Relaxed structures: In4Al2NSbAs4

A uniaxial stress strained In4Al2NSbAs4 along [100]. Positive strain is tensile. Indices refer to the conventional cell of the ordered crystal (Pm). The atoms and the rest of the lattice relaxed, so that the only stress is the imposed one.

In4Al2NSbAs4 (Pm), relaxed in vdW-DF3-opt2 (Quantum ESPRESSO):
{"group": "Pm", "cell": {"a": 7.237, "b": 4.104, "c": 10.234, "beta": 90.13}, "sites": [["Al", "1a", 0.3352, 0, 0.3058], ["Al", "1b", 0.828, 0.5, 0.3415], ["As", "1a", 0.9911, 0, 0.261], ["As", "1b", 0.1715, 0.5, 0.9255], ["As", "1b", 0.5107, 0.5, 0.2404], ["As", "1b", 0.8158, 0.5, 0.5842], ["In", "1a", 0.6747, 0, 0.707], ["In", "1a", 0.9612, 0, 0.9977], ["In", "1b", 0.1461, 0.5, 0.6725], ["In", "1b", 0.545, 0.5, 0.9794], ["N", "1a", 0.6735, 0, 0.92], ["Sb", "1a", 0.3472, 0, 0.565]]}

In4Al2NSbAs4 (Pm), relaxed in r2SCAN+SOC (our DFT code):
{"group": "Pm", "cell": {"a": 7.182, "b": 4.108, "c": 10.173, "beta": 90.13}, "sites": [["Al", "1a", 0.3363, 0, 0.6935], ["Al", "1b", 0.829, 0.5, 0.6584], ["As", "1a", 0.9917, 0, 0.7388], ["As", "1b", 0.1689, 0.5, 0.0752], ["As", "1b", 0.5112, 0.5, 0.7593], ["As", "1b", 0.817, 0.5, 0.4154], ["In", "1a", 0.6755, 0, 0.2943], ["In", "1a", 0.9612, 0, 0.0017], ["In", "1b", 0.148, 0.5, 0.3285], ["In", "1b", 0.5423, 0.5, 0.0203], ["N", "1a", 0.6728, 0, 0.0802], ["Sb", "1a", 0.3462, 0, 0.4344]]}

In4Al2NSbAs4 (Pm), relaxed in PBE0-1/3 (our DFT code) (doubtful: the k-mesh, or the interpolation on it, may be too coarse):
{"group": "Pm", "cell": {"a": 7.154, "b": 4.085, "c": 10.132, "beta": 90.03}, "sites": [["Al", "1a", 0.3363, 0, 0.6932], ["Al", "1b", 0.8288, 0.5, 0.6581], ["As", "1a", 0.9916, 0, 0.7393], ["As", "1b", 0.1686, 0.5, 0.0756], ["As", "1b", 0.5113, 0.5, 0.7599], ["As", "1b", 0.8171, 0.5, 0.4146], ["In", "1a", 0.6753, 0, 0.2937], ["In", "1a", 0.9608, 0, 0.002], ["In", "1b", 0.1483, 0.5, 0.3289], ["In", "1b", 0.5419, 0.5, 0.0202], ["N", "1a", 0.6729, 0, 0.0802], ["Sb", "1a", 0.3471, 0, 0.4342]]}

In4Al2NSbAs4 (Pm), relaxed in LDA (CP2K):
{"group": "Pm", "cell": {"a": 7.133, "b": 4.049, "c": 10.083, "beta": 90.11}, "sites": [["Al", "1a", 0.3358, 0, 0.306], ["Al", "1b", 0.8284, 0.5, 0.341], ["As", "1a", 0.9917, 0, 0.2609], ["As", "1b", 0.1716, 0.5, 0.9257], ["As", "1b", 0.511, 0.5, 0.2403], ["As", "1b", 0.8153, 0.5, 0.5841], ["In", "1a", 0.6742, 0, 0.7062], ["In", "1a", 0.9622, 0, 0.998], ["In", "1b", 0.1457, 0.5, 0.6726], ["In", "1b", 0.5445, 0.5, 0.9795], ["N", "1a", 0.6733, 0, 0.9204], ["Sb", "1a", 0.3464, 0, 0.5654]]}

In4Al2NSbAs4 (Pm), +0.5% uniaxial strain along [100], relaxed in r2SCAN (our DFT code):
{"group": "Pm", "cell": {"a": 7.23, "b": 4.092, "c": 10.171, "beta": 90.1}, "sites": [["Al", "1a", 0.3359, 0, 0.3065], ["Al", "1b", 0.8287, 0.5, 0.3412], ["As", "1a", 0.992, 0, 0.2612], ["As", "1b", 0.1694, 0.5, 0.9251], ["As", "1b", 0.5112, 0.5, 0.2408], ["As", "1b", 0.8176, 0.5, 0.5843], ["In", "1a", 0.6753, 0, 0.7055], ["In", "1a", 0.9609, 0, 0.998], ["In", "1b", 0.1468, 0.5, 0.6719], ["In", "1b", 0.5423, 0.5, 0.9797], ["N", "1a", 0.6733, 0, 0.9198], ["Sb", "1a", 0.3467, 0, 0.566]]}

In4Al2NSbAs4 (Pm), +0.5% uniaxial strain along [100], relaxed in PBEsol (our DFT code):
{"group": "Pm", "cell": {"a": 7.218, "b": 4.065, "c": 10.147, "beta": 90.26}, "sites": [["Al", "1a", 0.3348, 0, 0.3053], ["Al", "1b", 0.8279, 0.5, 0.3412], ["As", "1a", 0.9914, 0, 0.2605], ["As", "1b", 0.1718, 0.5, 0.9263], ["As", "1b", 0.5109, 0.5, 0.24], ["As", "1b", 0.8163, 0.5, 0.5845], ["In", "1a", 0.6747, 0, 0.7067], ["In", "1a", 0.9612, 0, 0.9974], ["In", "1b", 0.1453, 0.5, 0.6731], ["In", "1b", 0.545, 0.5, 0.9792], ["N", "1a", 0.6737, 0, 0.9203], ["Sb", "1a", 0.3472, 0, 0.5655]]}

In4Al2NSbAs4 (Pm), +0.5% uniaxial strain along [100], relaxed in r2SCAN+SOC (our DFT code):
{"group": "Pm", "cell": {"a": 7.217, "b": 4.098, "c": 10.166, "beta": 90.03}, "sites": [["Al", "1a", 0.336, 0, 0.3065], ["Al", "1b", 0.8289, 0.5, 0.3413], ["As", "1a", 0.992, 0, 0.2612], ["As", "1b", 0.1693, 0.5, 0.9252], ["As", "1b", 0.5112, 0.5, 0.2409], ["As", "1b", 0.8175, 0.5, 0.5844], ["In", "1a", 0.6752, 0, 0.7054], ["In", "1a", 0.9609, 0, 0.9979], ["In", "1b", 0.1473, 0.5, 0.6718], ["In", "1b", 0.5424, 0.5, 0.9797], ["N", "1a", 0.6731, 0, 0.9198], ["Sb", "1a", 0.3461, 0, 0.566]]}

In4Al2NSbAs4 (Pm), +0.5% uniaxial strain along [100], relaxed in HSE06 (our DFT code) (doubtful: the k-mesh, or the interpolation on it, may be too coarse):
{"group": "Pm", "cell": {"a": 7.219, "b": 4.096, "c": 10.16, "beta": 90.07}, "sites": [["Al", "1a", 0.3358, 0, 0.307], ["Al", "1b", 0.8288, 0.5, 0.3416], ["As", "1a", 0.9919, 0, 0.2608], ["As", "1b", 0.1689, 0.5, 0.9246], ["As", "1b", 0.5112, 0.5, 0.2408], ["As", "1b", 0.8176, 0.5, 0.5851], ["In", "1a", 0.6754, 0, 0.7058], ["In", "1a", 0.9606, 0, 0.9975], ["In", "1b", 0.1477, 0.5, 0.6709], ["In", "1b", 0.5419, 0.5, 0.98], ["N", "1a", 0.6732, 0, 0.9196], ["Sb", "1a", 0.3471, 0, 0.5661]]}

In4Al2NSbAs4 (Pm), +0.5% uniaxial strain along [100], relaxed in PBE0-1/3 (our DFT code) (doubtful: the k-mesh, or the interpolation on it, may be too coarse):
{"group": "Pm", "cell": {"a": 7.191, "b": 4.077, "c": 10.123, "beta": 90.11}, "sites": [["Al", "1a", 0.336, 0, 0.3068], ["Al", "1b", 0.8288, 0.5, 0.3417], ["As", "1a", 0.9919, 0, 0.2606], ["As", "1b", 0.1689, 0.5, 0.9247], ["As", "1b", 0.5114, 0.5, 0.2404], ["As", "1b", 0.8177, 0.5, 0.5853], ["In", "1a", 0.6751, 0, 0.7059], ["In", "1a", 0.9605, 0, 0.9976], ["In", "1b", 0.1477, 0.5, 0.6713], ["In", "1b", 0.5419, 0.5, 0.9798], ["N", "1a", 0.6731, 0, 0.9197], ["Sb", "1a", 0.347, 0, 0.5662]]}

In4Al2NSbAs4 (Pm), +0.5% uniaxial strain along [100], relaxed in LDA (CP2K):
{"group": "Pm", "cell": {"a": 7.169, "b": 4.041, "c": 10.074, "beta": 90.26}, "sites": [["Al", "1a", 0.3355, 0, 0.3059], ["Al", "1b", 0.8283, 0.5, 0.3408], ["As", "1a", 0.9919, 0, 0.2608], ["As", "1b", 0.172, 0.5, 0.9262], ["As", "1b", 0.511, 0.5, 0.2405], ["As", "1b", 0.816, 0.5, 0.584], ["In", "1a", 0.6739, 0, 0.7058], ["In", "1a", 0.9619, 0, 0.9976], ["In", "1b", 0.1452, 0.5, 0.6729], ["In", "1b", 0.5446, 0.5, 0.9794], ["N", "1a", 0.6736, 0, 0.9202], ["Sb", "1a", 0.3462, 0, 0.5657]]}

In4Al2NSbAs4 (Pm), +1% uniaxial strain along [100], relaxed in r2SCAN (our DFT code):
{"group": "Pm", "cell": {"a": 7.266, "b": 4.085, "c": 10.161, "beta": 90.24}, "sites": [["Al", "1a", 0.3356, 0, 0.3065], ["Al", "1b", 0.8288, 0.5, 0.341], ["As", "1a", 0.9923, 0, 0.2612], ["As", "1b", 0.1696, 0.5, 0.9255], ["As", "1b", 0.5112, 0.5, 0.2411], ["As", "1b", 0.8182, 0.5, 0.5843], ["In", "1a", 0.6751, 0, 0.7051], ["In", "1a", 0.9606, 0, 0.9976], ["In", "1b", 0.1463, 0.5, 0.672], ["In", "1b", 0.5423, 0.5, 0.9797], ["N", "1a", 0.6735, 0, 0.9197], ["Sb", "1a", 0.3465, 0, 0.5663]]}

In4Al2NSbAs4 (Pm), +1% uniaxial strain along [100], relaxed in PBEsol (our DFT code):
{"group": "Pm", "cell": {"a": 7.254, "b": 4.058, "c": 10.135, "beta": 90.4}, "sites": [["Al", "1a", 0.3345, 0, 0.3053], ["Al", "1b", 0.8278, 0.5, 0.3409], ["As", "1a", 0.9917, 0, 0.2605], ["As", "1b", 0.1721, 0.5, 0.9268], ["As", "1b", 0.5109, 0.5, 0.2403], ["As", "1b", 0.817, 0.5, 0.5845], ["In", "1a", 0.6744, 0, 0.7062], ["In", "1a", 0.9609, 0, 0.997], ["In", "1b", 0.145, 0.5, 0.6734], ["In", "1b", 0.545, 0.5, 0.9792], ["N", "1a", 0.674, 0, 0.9202], ["Sb", "1a", 0.3469, 0, 0.5658]]}

In4Al2NSbAs4 (Pm), +1% uniaxial strain along [100], relaxed in r2SCAN+SOC (our DFT code):
{"group": "Pm", "cell": {"a": 7.253, "b": 4.09, "c": 10.159, "beta": 90.17}, "sites": [["Al", "1a", 0.3357, 0, 0.3065], ["Al", "1b", 0.8288, 0.5, 0.341], ["As", "1a", 0.9922, 0, 0.2611], ["As", "1b", 0.1696, 0.5, 0.9256], ["As", "1b", 0.5112, 0.5, 0.241], ["As", "1b", 0.8181, 0.5, 0.5844], ["In", "1a", 0.675, 0, 0.7051], ["In", "1a", 0.9607, 0, 0.9976], ["In", "1b", 0.1467, 0.5, 0.6721], ["In", "1b", 0.5425, 0.5, 0.9796], ["N", "1a", 0.6734, 0, 0.9197], ["Sb", "1a", 0.3461, 0, 0.5663]]}

In4Al2NSbAs4 (Pm), +1% uniaxial strain along [100], relaxed in HSE06 (our DFT code) (doubtful: the k-mesh, or the interpolation on it, may be too coarse):
{"group": "Pm", "cell": {"a": 7.255, "b": 4.087, "c": 10.153, "beta": 90.21}, "sites": [["Al", "1a", 0.3355, 0, 0.3069], ["Al", "1b", 0.8287, 0.5, 0.3413], ["As", "1a", 0.9921, 0, 0.2608], ["As", "1b", 0.1692, 0.5, 0.9251], ["As", "1b", 0.5112, 0.5, 0.241], ["As", "1b", 0.8182, 0.5, 0.585], ["In", "1a", 0.6752, 0, 0.7055], ["In", "1a", 0.9603, 0, 0.9972], ["In", "1b", 0.1471, 0.5, 0.6713], ["In", "1b", 0.5421, 0.5, 0.9799], ["N", "1a", 0.6735, 0, 0.9196], ["Sb", "1a", 0.347, 0, 0.5665]]}

In4Al2NSbAs4 (Pm), +1% uniaxial strain along [100], relaxed in PBE0-1/3 (our DFT code) (doubtful: the k-mesh, or the interpolation on it, may be too coarse):
{"group": "Pm", "cell": {"a": 7.227, "b": 4.068, "c": 10.115, "beta": 90.25}, "sites": [["Al", "1a", 0.3356, 0, 0.3068], ["Al", "1b", 0.8287, 0.5, 0.3414], ["As", "1a", 0.9921, 0, 0.2606], ["As", "1b", 0.1692, 0.5, 0.9252], ["As", "1b", 0.5114, 0.5, 0.2405], ["As", "1b", 0.8184, 0.5, 0.5852], ["In", "1a", 0.6749, 0, 0.7056], ["In", "1a", 0.9603, 0, 0.9973], ["In", "1b", 0.1471, 0.5, 0.6716], ["In", "1b", 0.5421, 0.5, 0.9797], ["N", "1a", 0.6734, 0, 0.9196], ["Sb", "1a", 0.347, 0, 0.5665]]}

In4Al2NSbAs4 (Pm), +1% uniaxial strain along [100], relaxed in LDA (CP2K):
{"group": "Pm", "cell": {"a": 7.205, "b": 4.033, "c": 10.063, "beta": 90.39}, "sites": [["Al", "1a", 0.3351, 0, 0.3059], ["Al", "1b", 0.8282, 0.5, 0.3405], ["As", "1a", 0.9921, 0, 0.2608], ["As", "1b", 0.1722, 0.5, 0.9267], ["As", "1b", 0.511, 0.5, 0.2408], ["As", "1b", 0.8168, 0.5, 0.584], ["In", "1a", 0.6737, 0, 0.7053], ["In", "1a", 0.9616, 0, 0.9972], ["In", "1b", 0.1448, 0.5, 0.6732], ["In", "1b", 0.5446, 0.5, 0.9794], ["N", "1a", 0.6739, 0, 0.9201], ["Sb", "1a", 0.346, 0, 0.5661]]}

In4Al2NSbAs4 (Pm), +1.5% uniaxial strain along [100], relaxed in r2SCAN (our DFT code):
{"group": "Pm", "cell": {"a": 7.302, "b": 4.079, "c": 10.15, "beta": 90.36}, "sites": [["Al", "1a", 0.3353, 0, 0.3065], ["Al", "1b", 0.8287, 0.5, 0.3408], ["As", "1a", 0.9924, 0, 0.2611], ["As", "1b", 0.1698, 0.5, 0.9259], ["As", "1b", 0.5113, 0.5, 0.2413], ["As", "1b", 0.8188, 0.5, 0.5843], ["In", "1a", 0.6748, 0, 0.7047], ["In", "1a", 0.9604, 0, 0.9972], ["In", "1b", 0.1459, 0.5, 0.6722], ["In", "1b", 0.5424, 0.5, 0.9797], ["N", "1a", 0.6738, 0, 0.9196], ["Sb", "1a", 0.3463, 0, 0.5667]]}

In4Al2NSbAs4 (Pm), +1.5% uniaxial strain along [100], relaxed in PBEsol (our DFT code):
{"group": "Pm", "cell": {"a": 7.29, "b": 4.049, "c": 10.127, "beta": 90.55}, "sites": [["Al", "1a", 0.3341, 0, 0.3052], ["Al", "1b", 0.8277, 0.5, 0.3406], ["As", "1a", 0.9919, 0, 0.2604], ["As", "1b", 0.1725, 0.5, 0.9274], ["As", "1b", 0.5109, 0.5, 0.2405], ["As", "1b", 0.8176, 0.5, 0.5844], ["In", "1a", 0.6742, 0, 0.7058], ["In", "1a", 0.9606, 0, 0.9966], ["In", "1b", 0.1444, 0.5, 0.6738], ["In", "1b", 0.5453, 0.5, 0.9791], ["N", "1a", 0.6743, 0, 0.92], ["Sb", "1a", 0.3466, 0, 0.5661]]}

In4Al2NSbAs4 (Pm), +1.5% uniaxial strain along [100], relaxed in vdW-DF3-opt2 (Quantum ESPRESSO):
{"group": "Pm", "cell": {"a": 7.346, "b": 4.081, "c": 10.204, "beta": 90.55}, "sites": [["Al", "1a", 0.3343, 0, 0.3057], ["Al", "1b", 0.8279, 0.5, 0.3407], ["As", "1a", 0.9918, 0, 0.2607], ["As", "1b", 0.1725, 0.5, 0.9272], ["As", "1b", 0.5108, 0.5, 0.2411], ["As", "1b", 0.8179, 0.5, 0.584], ["In", "1a", 0.6739, 0, 0.7056], ["In", "1a", 0.9602, 0, 0.9965], ["In", "1b", 0.1446, 0.5, 0.6736], ["In", "1b", 0.5455, 0.5, 0.9793], ["N", "1a", 0.6743, 0, 0.9196], ["Sb", "1a", 0.3463, 0, 0.566]]}

In4Al2NSbAs4 (Pm), +1.5% uniaxial strain along [100], relaxed in r2SCAN+SOC (our DFT code):
{"group": "Pm", "cell": {"a": 7.289, "b": 4.081, "c": 10.151, "beta": 90.31}, "sites": [["Al", "1a", 0.3354, 0, 0.3064], ["Al", "1b", 0.8288, 0.5, 0.3408], ["As", "1a", 0.9924, 0, 0.261], ["As", "1b", 0.1699, 0.5, 0.926], ["As", "1b", 0.5113, 0.5, 0.2412], ["As", "1b", 0.8187, 0.5, 0.5843], ["In", "1a", 0.6748, 0, 0.7048], ["In", "1a", 0.9604, 0, 0.9972], ["In", "1b", 0.1461, 0.5, 0.6724], ["In", "1b", 0.5427, 0.5, 0.9796], ["N", "1a", 0.6737, 0, 0.9196], ["Sb", "1a", 0.346, 0, 0.5666]]}

In4Al2NSbAs4 (Pm), +1.5% uniaxial strain along [100], relaxed in HSE06 (our DFT code) (doubtful: the k-mesh, or the interpolation on it, may be too coarse):
{"group": "Pm", "cell": {"a": 7.291, "b": 4.078, "c": 10.146, "beta": 90.34}, "sites": [["Al", "1a", 0.3351, 0, 0.3069], ["Al", "1b", 0.8286, 0.5, 0.341], ["As", "1a", 0.9922, 0, 0.2607], ["As", "1b", 0.1695, 0.5, 0.9256], ["As", "1b", 0.5111, 0.5, 0.2412], ["As", "1b", 0.8188, 0.5, 0.5849], ["In", "1a", 0.675, 0, 0.7052], ["In", "1a", 0.96, 0, 0.9968], ["In", "1b", 0.1465, 0.5, 0.6718], ["In", "1b", 0.5424, 0.5, 0.9798], ["N", "1a", 0.6738, 0, 0.9194], ["Sb", "1a", 0.3469, 0, 0.5667]]}

In4Al2NSbAs4 (Pm), +1.5% uniaxial strain along [100], relaxed in PBE0-1/3 (our DFT code) (doubtful: the k-mesh, or the interpolation on it, may be too coarse):
{"group": "Pm", "cell": {"a": 7.262, "b": 4.059, "c": 10.109, "beta": 90.38}, "sites": [["Al", "1a", 0.3352, 0, 0.3067], ["Al", "1b", 0.8285, 0.5, 0.3411], ["As", "1a", 0.9923, 0, 0.2605], ["As", "1b", 0.1695, 0.5, 0.9257], ["As", "1b", 0.5113, 0.5, 0.2407], ["As", "1b", 0.819, 0.5, 0.5852], ["In", "1a", 0.6747, 0, 0.7053], ["In", "1a", 0.96, 0, 0.9969], ["In", "1b", 0.1465, 0.5, 0.672], ["In", "1b", 0.5423, 0.5, 0.9796], ["N", "1a", 0.6737, 0, 0.9195], ["Sb", "1a", 0.3469, 0, 0.5668]]}

In4Al2NSbAs4 (Pm), +1.5% uniaxial strain along [100], relaxed in LDA (CP2K):
{"group": "Pm", "cell": {"a": 7.24, "b": 4.026, "c": 10.052, "beta": 90.52}, "sites": [["Al", "1a", 0.3347, 0, 0.3059], ["Al", "1b", 0.8282, 0.5, 0.3403], ["As", "1a", 0.9923, 0, 0.2607], ["As", "1b", 0.1725, 0.5, 0.9273], ["As", "1b", 0.511, 0.5, 0.241], ["As", "1b", 0.8175, 0.5, 0.584], ["In", "1a", 0.6735, 0, 0.7049], ["In", "1a", 0.9613, 0, 0.9968], ["In", "1b", 0.1444, 0.5, 0.6734], ["In", "1b", 0.5447, 0.5, 0.9794], ["N", "1a", 0.6742, 0, 0.92], ["Sb", "1a", 0.3457, 0, 0.5664]]}

In4Al2NSbAs4 (Pm), +1.5% uniaxial strain along [100], other dimensions held, relaxed in r2SCAN (our DFT code):
{"group": "Pm", "cell": {"a": 7.302, "b": 4.1, "c": 10.179, "beta": 90.04}, "sites": [["Al", "1a", 0.3354, 0, 0.6931], ["Al", "1b", 0.8287, 0.5, 0.6591], ["As", "1a", 0.9923, 0, 0.739], ["As", "1b", 0.1691, 0.5, 0.0746], ["As", "1b", 0.5113, 0.5, 0.7585], ["As", "1b", 0.8191, 0.5, 0.4155], ["In", "1a", 0.6752, 0, 0.2951], ["In", "1a", 0.96, 0, 0.003], ["In", "1b", 0.1462, 0.5, 0.3281], ["In", "1b", 0.5421, 0.5, 0.0203], ["N", "1a", 0.6737, 0, 0.0805], ["Sb", "1a", 0.3469, 0, 0.4331]]}

In4Al2NSbAs4 (Pm), +1.5% uniaxial strain along [100], other dimensions held, relaxed in PBEsol (our DFT code):
{"group": "Pm", "cell": {"a": 7.29, "b": 4.072, "c": 10.159, "beta": 90.12}, "sites": [["Al", "1a", 0.3342, 0, 0.3057], ["Al", "1b", 0.8278, 0.5, 0.3408], ["As", "1a", 0.9917, 0, 0.2602], ["As", "1b", 0.1714, 0.5, 0.9266], ["As", "1b", 0.5109, 0.5, 0.2407], ["As", "1b", 0.8181, 0.5, 0.5847], ["In", "1a", 0.6747, 0, 0.706], ["In", "1a", 0.9601, 0, 0.9965], ["In", "1b", 0.1451, 0.5, 0.6732], ["In", "1b", 0.5445, 0.5, 0.9793], ["N", "1a", 0.674, 0, 0.9199], ["Sb", "1a", 0.3476, 0, 0.5663]]}

In4Al2NSbAs4 (Pm), +1.5% uniaxial strain along [100], other dimensions held, relaxed in r2SCAN+SOC (our DFT code):
{"group": "Pm", "cell": {"a": 7.289, "b": 4.108, "c": 10.172, "beta": 90.13}, "sites": [["Al", "1a", 0.3355, 0, 0.6932], ["Al", "1b", 0.8289, 0.5, 0.6591], ["As", "1a", 0.9922, 0, 0.7391], ["As", "1b", 0.169, 0.5, 0.0745], ["As", "1b", 0.5113, 0.5, 0.7585], ["As", "1b", 0.819, 0.5, 0.4153], ["In", "1a", 0.6751, 0, 0.2952], ["In", "1a", 0.9601, 0, 0.003], ["In", "1b", 0.1467, 0.5, 0.3282], ["In", "1b", 0.5422, 0.5, 0.0203], ["N", "1a", 0.6736, 0, 0.0805], ["Sb", "1a", 0.3464, 0, 0.4331]]}

In4Al2NSbAs4 (Pm), +1.5% uniaxial strain along [100], other dimensions held, relaxed in HSE06 (our DFT code) (doubtful: the k-mesh, or the interpolation on it, may be too coarse):
{"group": "Pm", "cell": {"a": 7.291, "b": 4.103, "c": 10.17, "beta": 90.06}, "sites": [["Al", "1a", 0.3353, 0, 0.6926], ["Al", "1b", 0.8288, 0.5, 0.6588], ["As", "1a", 0.9921, 0, 0.7394], ["As", "1b", 0.1687, 0.5, 0.0751], ["As", "1b", 0.5112, 0.5, 0.7586], ["As", "1b", 0.819, 0.5, 0.4147], ["In", "1a", 0.6753, 0, 0.2949], ["In", "1a", 0.9598, 0, 0.0034], ["In", "1b", 0.1471, 0.5, 0.3289], ["In", "1b", 0.5418, 0.5, 0.0199], ["N", "1a", 0.6736, 0, 0.0807], ["Sb", "1a", 0.3473, 0, 0.433]]}

In4Al2NSbAs4 (Pm), +1.5% uniaxial strain along [100], other dimensions held, relaxed in PBE0-1/3 (our DFT code) (doubtful: the k-mesh, or the interpolation on it, may be too coarse):
{"group": "Pm", "cell": {"a": 7.262, "b": 4.084, "c": 10.133, "beta": 90.03}, "sites": [["Al", "1a", 0.3354, 0, 0.6928], ["Al", "1b", 0.8287, 0.5, 0.6588], ["As", "1a", 0.9922, 0, 0.7396], ["As", "1b", 0.1687, 0.5, 0.075], ["As", "1b", 0.5115, 0.5, 0.7591], ["As", "1b", 0.8192, 0.5, 0.4145], ["In", "1a", 0.6749, 0, 0.2947], ["In", "1a", 0.9597, 0, 0.0032], ["In", "1b", 0.1471, 0.5, 0.3286], ["In", "1b", 0.5418, 0.5, 0.0201], ["N", "1a", 0.6736, 0, 0.0806], ["Sb", "1a", 0.3473, 0, 0.4329]]}

In4Al2NSbAs4 (Pm), +1.5% uniaxial strain along [100], other dimensions held, relaxed in LDA (CP2K):
{"group": "Pm", "cell": {"a": 7.24, "b": 4.049, "c": 10.084, "beta": 90.12}, "sites": [["Al", "1a", 0.3348, 0, 0.3063], ["Al", "1b", 0.8281, 0.5, 0.3404], ["As", "1a", 0.9921, 0, 0.2605], ["As", "1b", 0.1716, 0.5, 0.9266], ["As", "1b", 0.511, 0.5, 0.2412], ["As", "1b", 0.8179, 0.5, 0.5843], ["In", "1a", 0.674, 0, 0.7051], ["In", "1a", 0.9608, 0, 0.9966], ["In", "1b", 0.145, 0.5, 0.673], ["In", "1b", 0.5442, 0.5, 0.9795], ["N", "1a", 0.674, 0, 0.9199], ["Sb", "1a", 0.3465, 0, 0.5666]]}
